Relaxed structures: KFe2As2

Films of KFe2As2 with (101) faces were cut to different thicknesses. Each has the bulk's composition, and bare surfaces. Indices refer to the conventional cell of the ordered crystal (I4/mmm). The in-plane lattice was held at the bulk's, and all atoms relaxed.

The (101) surface of KFe2As2 (I4/mmm), 3.6 Å film, spin-polarized, relaxed in PBE:
5
Lattice="3.735 0 0 -1.8675 7.3584 0 0 0 15.5204" pbc="T T F"
As 1.868 1.544 6.435
Fe 0 2.804 7.01
K 1.868 6.412 7.76
Fe 1.868 2.661 8.511
As 0 3.921 9.085
